Relaxed structures: Ge3Si5

In Ge3Si5, one Ge atom in 12 (site 1 of 3) was replaced by Al, Ga or Bi. All runs used one cell of 32 atoms, in which the atoms and the lattice relaxed.

Ge3Si5 (P1), relaxed in PBE (GPAW):
32
Lattice="5.3481 -1.9755 6.7242 6.5337 5.9171 -0.0004 -7.7217 1.9719 6.7205" pbc="T T T"
Ge 4.762 3.946 0.795
Si 0.615 1.972 1.218
Ge 1.151 0 2.526
Ge 1.151 3.945 2.525
Ge 3.594 3.943 2.979
Si 4.18 1.971 4.252
Si 4.179 5.917 4.251
Si -0.019 -0.002 4.666
Si 6.515 1.97 4.667
Si -0.02 3.943 4.665
Si 0.599 1.971 5.871
Si 7.133 3.943 5.872
Si 0.598 5.916 5.87
Si 2.943 1.971 6.263
Si -3.592 3.944 6.261
Si 9.478 3.942 6.264
Si 2.943 5.916 6.262
Ge 3.575 -0.002 7.519
Ge -2.96 1.972 7.517
Ge 3.575 3.944 7.517
Si -0.571 1.97 7.94
Si 5.963 3.941 7.941
Si -0.572 5.915 7.939
Ge -0.035 -0.002 9.248
Ge -0.036 3.943 9.247
Ge 2.407 -0.004 9.702
Ge -4.128 1.97 9.701
Ge 2.407 3.941 9.701
Si 2.993 1.969 10.975
Si 2.993 5.915 10.973
Si -1.206 -0.004 11.389
Si -0.588 1.969 12.593

Al substituting for Ge (site 1 of 3) in Ge3Si5 (P1), 1 in 12, relaxed in PBE (GPAW):
32
Lattice="5.3727 -1.9797 6.7393 6.5442 5.9308 0.0154 -7.7152 1.9736 6.7014" pbc="T T T"
Ge 4.773 3.951 0.792
Si 0.621 1.97 1.222
Ge 1.17 -0.004 2.54
Ge 1.155 3.954 2.525
Ge 3.602 3.945 2.98
Si 4.191 1.97 4.257
Si 4.195 5.91 4.266
Si -0.015 -0.004 4.68
Si 6.526 1.981 4.674
Si -0.029 3.94 4.668
Si 0.626 1.974 5.879
Si 7.162 3.949 5.888
Si 0.61 5.913 5.857
Si -3.6 3.961 6.247
Si 2.968 1.972 6.277
Si 9.508 3.952 6.304
Si 2.941 5.917 6.267
Ge 3.601 -0.001 7.532
Al -2.933 1.975 7.496
Ge 3.597 3.955 7.511
Si -0.553 5.925 7.941
Si -0.536 1.975 7.952
Si 5.985 3.955 7.961
Ge 0.006 0.002 9.247
Ge 0.016 3.949 9.243
Ge 2.439 -0.019 9.727
Ge -4.104 1.97 9.69
Ge 2.451 3.969 9.713
Si 3.011 1.981 10.977
Si 3.033 5.944 10.993
Si -1.173 -0.004 11.394
Si -0.558 1.99 12.578

Ga substituting for Ge (site 1 of 3) in Ge3Si5 (P1), 1 in 12, relaxed in PBE (GPAW):
32
Lattice="5.3687 -1.9789 6.7341 6.539 5.9286 0.0157 -7.7088 1.9729 6.6958" pbc="T T T"
Ge 4.768 3.948 0.791
Si 0.62 1.97 1.222
Ge 1.172 -0.004 2.536
Ge 1.155 3.952 2.523
Ge 3.599 3.945 2.98
Si 4.189 1.968 4.251
Si 4.191 5.911 4.265
Si -0.014 -0.003 4.676
Si 6.522 1.979 4.673
Si -0.026 3.941 4.666
Si 0.621 1.973 5.876
Si 7.156 3.948 5.883
Si 0.614 5.913 5.855
Si 2.963 1.971 6.272
Si -3.592 3.95 6.251
Si 9.501 3.951 6.297
Si 2.945 5.925 6.271
Ge 3.598 -0.001 7.526
Ga -2.928 1.975 7.484
Ge 3.594 3.955 7.505
Si -0.551 1.974 7.945
Si -0.553 5.923 7.936
Si 5.98 3.954 7.956
Ge 0.003 0.004 9.238
Ge 0.012 3.946 9.234
Ge 2.435 -0.016 9.719
Ge -4.094 1.969 9.67
Ge 2.446 3.964 9.705
Si 3.01 1.979 10.972
Si 3.032 5.942 10.979
Si -1.171 -0.004 11.385
Si -0.554 1.986 12.571

Bi substituting for Ge (site 1 of 3) in Ge3Si5 (P1), 1 in 12, relaxed in PBE (GPAW):
32
Lattice="5.3742 -1.9813 6.779 6.5893 5.9526 -0.014 -7.7739 1.9533 6.7796" pbc="T T T"
Ge 4.807 3.999 0.805
Si 0.619 1.987 1.223
Ge 1.154 3.967 2.537
Ge 1.097 0.002 2.559
Ge 3.608 3.947 2.978
Ge 3.484 -0.004 3.239
Si 4.225 5.914 4.245
Si 4.211 2.025 4.318
Si -0.037 -0.023 4.723
Si 6.554 1.995 4.688
Si -0.035 3.939 4.685
Si 0.639 1.968 5.887
Si 7.195 3.959 5.911
Si 0.565 5.916 5.891
Si -3.664 4.124 6.171
Si 2.906 5.76 6.171
Si 2.978 1.971 6.313
Si 9.546 3.972 6.32
Ge 3.596 -0.003 7.577
Bi -2.996 1.969 7.602
Ge 3.609 3.932 7.575
Si -0.352 1.967 8.035
Si 6.009 3.958 7.978
Si -0.567 5.922 7.99
Ge -0.01 -0.047 9.339
Ge 0.002 3.976 9.342
Ge 2.434 -0.035 9.777
Ge 2.45 3.969 9.77
Si 3.01 1.967 11.009
Si 3.032 5.894 11.115
Si -1.211 -0.017 11.483
Si -0.634 1.977 12.686
